Relaxed structures: Cd4S3Se

In Cd4S3Se, every Cd atom was replaced by Zn or Hg. Each began in the structure of Cd4S3Se, and the atoms and the lattice relaxed within its symmetry.

Cd4S3Se (I4/mmm), relaxed in r2SCAN (our DFT code):
{"group": "I4/mmm", "cell": {"a": 5.517, "c": 11.016}, "sites": [["Cd", "4c", 0, 0.5, 0], ["Cd", "4e", 0, 0, 0.2434], ["S", "2a", 0, 0, 0], ["S", "4d", 0, 0.5, 0.25], ["Se", "2b", 0, 0, 0.5]]}

Cd4S3Se (I4/mmm), relaxed in PBEsol (our DFT code):
{"group": "I4/mmm", "cell": {"a": 5.46, "c": 10.905}, "sites": [["Cd", "4c", 0, 0.5, 0], ["Cd", "4e", 0, 0, 0.2433], ["S", "2a", 0, 0, 0], ["S", "4d", 0, 0.5, 0.25], ["Se", "2b", 0, 0, 0.5]]}

Cd4S3Se (I4/mmm), relaxed in LAK (VASP):
{"group": "I4/mmm", "cell": {"a": 5.622, "c": 11.22}, "sites": [["Cd", "4c", 0, 0.5, 0], ["Cd", "4e", 0, 0, 0.2433], ["S", "2a", 0, 0, 0], ["S", "4d", 0, 0.5, 0.25], ["Se", "2b", 0, 0, 0.5]]}

Cd4S3Se (I4/mmm), relaxed in mBEEF (VASP):
{"group": "I4/mmm", "cell": {"a": 5.549, "c": 11.079}, "sites": [["Cd", "4c", 0, 0.5, 0], ["Cd", "4e", 0, 0, 0.2435], ["S", "2a", 0, 0, 0], ["S", "4d", 0, 0.5, 0.25], ["Se", "2b", 0, 0, 0.5]]}

Cd4S3Se (I4/mmm), relaxed in HSE06 (our DFT code):
{"group": "I4/mmm", "cell": {"a": 5.518, "c": 11.015}, "sites": [["Cd", "4c", 0, 0.5, 0], ["Cd", "4e", 0, 0, 0.2433], ["S", "2a", 0, 0, 0], ["S", "4d", 0, 0.5, 0.25], ["Se", "2b", 0, 0, 0.5]]}

Cd4S3Se (I4/mmm), relaxed in vdW-DF-C09 (SIESTA):
{"group": "I4/mmm", "cell": {"a": 5.466, "c": 10.92}, "sites": [["Cd", "4c", 0, 0.5, 0], ["Cd", "4e", 0, 0, 0.243], ["S", "2a", 0, 0, 0], ["S", "4d", 0, 0.5, 0.25], ["Se", "2b", 0, 0, 0.5]]}

Zn4S3Se (I4/mmm), unstable to distortion according to a learned potential, relaxed in r2SCAN (our DFT code):
{"group": "I4/mmm", "cell": {"a": 5.132, "c": 10.245}, "sites": [["S", "2a", 0, 0, 0], ["S", "4d", 0, 0.5, 0.25], ["Se", "2b", 0, 0, 0.5], ["Zn", "4c", 0, 0.5, 0], ["Zn", "4e", 0, 0, 0.2414]]}

Zn4S3Se (I4/mmm), unstable to distortion according to a learned potential, relaxed in PBEsol (our DFT code):
{"group": "I4/mmm", "cell": {"a": 5.085, "c": 10.168}, "sites": [["S", "2a", 0, 0, 0], ["S", "4d", 0, 0.5, 0.25], ["Se", "2b", 0, 0, 0.5], ["Zn", "4c", 0, 0.5, 0], ["Zn", "4e", 0, 0, 0.2413]]}

Zn4S3Se (I4/mmm), unstable to distortion according to a learned potential, relaxed in LAK (VASP):
{"group": "I4/mmm", "cell": {"a": 5.208, "c": 10.385}, "sites": [["S", "2a", 0, 0, 0], ["S", "4d", 0, 0.5, 0.25], ["Se", "2b", 0, 0, 0.5], ["Zn", "4c", 0, 0.5, 0], ["Zn", "4e", 0, 0, 0.2404]]}

Zn4S3Se (I4/mmm), unstable to distortion according to a learned potential, relaxed in mBEEF (VASP):
{"group": "I4/mmm", "cell": {"a": 5.141, "c": 10.358}, "sites": [["S", "2a", 0, 0, 0], ["S", "4d", 0, 0.5, 0.25], ["Se", "2b", 0, 0, 0.5], ["Zn", "4c", 0, 0.5, 0], ["Zn", "4e", 0, 0, 0.2433]]}

Zn4S3Se (I4/mmm), unstable to distortion according to a learned potential, relaxed in HSE06 (our DFT code):
{"group": "I4/mmm", "cell": {"a": 5.148, "c": 10.275}, "sites": [["S", "2a", 0, 0, 0], ["S", "4d", 0, 0.5, 0.25], ["Se", "2b", 0, 0, 0.5], ["Zn", "4c", 0, 0.5, 0], ["Zn", "4e", 0, 0, 0.2414]]}

Hg4S3Se (I4/mmm), unstable to distortion according to a learned potential, relaxed in r2SCAN (our DFT code):
{"group": "I4/mmm", "cell": {"a": 5.599, "c": 11.055}, "sites": [["Hg", "4c", 0, 0.5, 0], ["Hg", "4e", 0, 0, 0.2439], ["S", "2a", 0, 0, 0], ["S", "4d", 0, 0.5, 0.25], ["Se", "2b", 0, 0, 0.5]]}

Hg4S3Se (I4/mmm), unstable to distortion according to a learned potential, relaxed in PBEsol (our DFT code):
{"group": "I4/mmm", "cell": {"a": 5.526, "c": 10.951}, "sites": [["Hg", "4c", 0, 0.5, 0], ["Hg", "4e", 0, 0, 0.244], ["S", "2a", 0, 0, 0], ["S", "4d", 0, 0.5, 0.25], ["Se", "2b", 0, 0, 0.5]]}

Hg4S3Se (I4/mmm), unstable to distortion according to a learned potential, relaxed in LAK (VASP):
{"group": "I4/mmm", "cell": {"a": 5.763, "c": 11.345}, "sites": [["Hg", "4c", 0, 0.5, 0], ["Hg", "4e", 0, 0, 0.2434], ["S", "2a", 0, 0, 0], ["S", "4d", 0, 0.5, 0.25], ["Se", "2b", 0, 0, 0.5]]}

Hg4S3Se (I4/mmm), unstable to distortion according to a learned potential, relaxed in mBEEF (VASP):
{"group": "I4/mmm", "cell": {"a": 5.624, "c": 11.039}, "sites": [["Hg", "4c", 0, 0.5, 0], ["Hg", "4e", 0, 0, 0.2447], ["S", "2a", 0, 0, 0], ["S", "4d", 0, 0.5, 0.25], ["Se", "2b", 0, 0, 0.5]]}

Hg4S3Se (I4/mmm), unstable to distortion according to a learned potential, relaxed in HSE06 (our DFT code):
{"group": "I4/mmm", "cell": {"a": 5.576, "c": 11.097}, "sites": [["Hg", "4c", 0, 0.5, 0], ["Hg", "4e", 0, 0, 0.2435], ["S", "2a", 0, 0, 0], ["S", "4d", 0, 0.5, 0.25], ["Se", "2b", 0, 0, 0.5]]}

Hg4S3Se (I4/mmm), unstable to distortion according to a learned potential, relaxed in vdW-DF-C09 (SIESTA):
{"group": "I4/mmm", "cell": {"a": 5.494, "c": 10.947}, "sites": [["Hg", "4c", 0, 0.5, 0], ["Hg", "4e", 0, 0, 0.2435], ["S", "2a", 0, 0, 0], ["S", "4d", 0, 0.5, 0.25], ["Se", "2b", 0, 0, 0.5]]}

Hg4S3Se (I4/mmm), held on the lattice of Cd4S3Se, relaxed in r2SCAN (our DFT code):
{"group": "I4/mmm", "cell": {"a": 5.517, "c": 11.016}, "sites": [["Hg", "4c", 0, 0.5, 0], ["Hg", "4e", 0, 0, 0.2441], ["S", "2a", 0, 0, 0], ["S", "4d", 0, 0.5, 0.25], ["Se", "2b", 0, 0, 0.5]]}

Hg4S3Se (I4/mmm), held on the lattice of Cd4S3Se, relaxed in PBEsol (our DFT code):
{"group": "I4/mmm", "cell": {"a": 5.46, "c": 10.905}, "sites": [["Hg", "4c", 0, 0.5, 0], ["Hg", "4e", 0, 0, 0.2441], ["S", "2a", 0, 0, 0], ["S", "4d", 0, 0.5, 0.25], ["Se", "2b", 0, 0, 0.5]]}

Hg4S3Se (I4/mmm), held on the lattice of Cd4S3Se, relaxed in LAK (VASP):
{"group": "I4/mmm", "cell": {"a": 5.622, "c": 11.22}, "sites": [["Hg", "4c", 0, 0.5, 0], ["Hg", "4e", 0, 0, 0.2439], ["S", "2a", 0, 0, 0], ["S", "4d", 0, 0.5, 0.25], ["Se", "2b", 0, 0, 0.5]]}

Hg4S3Se (I4/mmm), held on the lattice of Cd4S3Se, relaxed in mBEEF (VASP):
{"group": "I4/mmm", "cell": {"a": 5.549, "c": 11.079}, "sites": [["Hg", "4c", 0, 0.5, 0], ["Hg", "4e", 0, 0, 0.2449], ["S", "2a", 0, 0, 0], ["S", "4d", 0, 0.5, 0.25], ["Se", "2b", 0, 0, 0.5]]}

Hg4S3Se (I4/mmm), held on the lattice of Cd4S3Se, relaxed in HSE06 (our DFT code):
{"group": "I4/mmm", "cell": {"a": 5.518, "c": 11.015}, "sites": [["Hg", "4c", 0, 0.5, 0], ["Hg", "4e", 0, 0, 0.2437], ["S", "2a", 0, 0, 0], ["S", "4d", 0, 0.5, 0.25], ["Se", "2b", 0, 0, 0.5]]}
